Monoclinic Sr2CaIrSe6 from first principles

Sr2CaIrSe6 was derived from Sr2CaIrO6 (P21/c) by replacing O by Se.

How was it computed?
The geometry is from r2SCAN (our DFT code, 500 eV cutoff) under symmetry constraints. Values from PBEsol (our DFT code) follow a separate relaxation.

Computing times, on virtual CPUs of a shared AMD EPYC server
Method | k-points | One run
r2SCAN (our DFT code) | 6×5×3 | 2.1 min on 2 CPUs
r2SCAN (VASP) | 6×5×3 | not given
PBEsol (our DFT code) | 6×5×3 | 87 s on 2 CPUs
OFR2 (VASP) | 6×5×3 | not given
r2SCAN (our DFT code, second run) | 6×5×3 | 93 s on 2 CPUs
HSE06 (VASP) | 3×3×2 | not given
One run is the wall time to compute the 20-atom cell from scratch, at fixed geometry with those k-points, plus any analysis of its bands, orbitals and charges, which differs between methods.

The cell's proportions changed by 29% as it relaxed. A machine-learned potential finds that this structure, once disturbed, distorts and gains at least 71 meV per atom. The density of states is a broadened average over interpolated bands, and can be 20% or more from the value at the Fermi level itself.

Where are the atoms?
The crystal is monoclinic (P21/c). Its primitive cell in POSCAR format:
Sr2CaIrSe6
1.0
7.691 0 0.4642
0 7.7096 0
-6.9617 0 8.6254
Se Ca Sr Ir
12 2 4 2
Direct
0.1248 0.5761 0.7847
0.8752 0.4239 0.2153
0.8752 0.0761 0.7153
0.1248 0.9239 0.2847
0.3181 0.1976 0.5786
0.6819 0.8024 0.4214
0.6819 0.6976 0.9214
0.3181 0.3024 0.0786
0.416 0.7423 0.6001
0.584 0.2577 0.3999
0.584 0.2423 0.8999
0.416 0.7577 0.1001
0 0.5 0.5
0 0 0
0.2717 0.5692 0.2701
0.7283 0.4308 0.7299
0.7283 0.0692 0.2299
0.2717 0.9308 0.7701
0.5 0.5 0
0.5 0 0.5

What does the calculation predict?
Property | Method and value
Formation energy (eV/atom) | r2SCAN gives −1.216, PBEsol gives −1.052
Volume per atom (Å³) | r2SCAN gives 26.82, PBEsol gives 25.80
Density of states within 0.4 eV of E_F (states/eV per atom) | r2SCAN gives 0.44, PBEsol gives 0.40

It has no band gap in r2SCAN, and the states at the Fermi level are mainly Se p.

What is known of its stability?
At 0 K, PBEsol finds it unstable, with imaginary vibration at the zone centre (down to 79i cm⁻¹).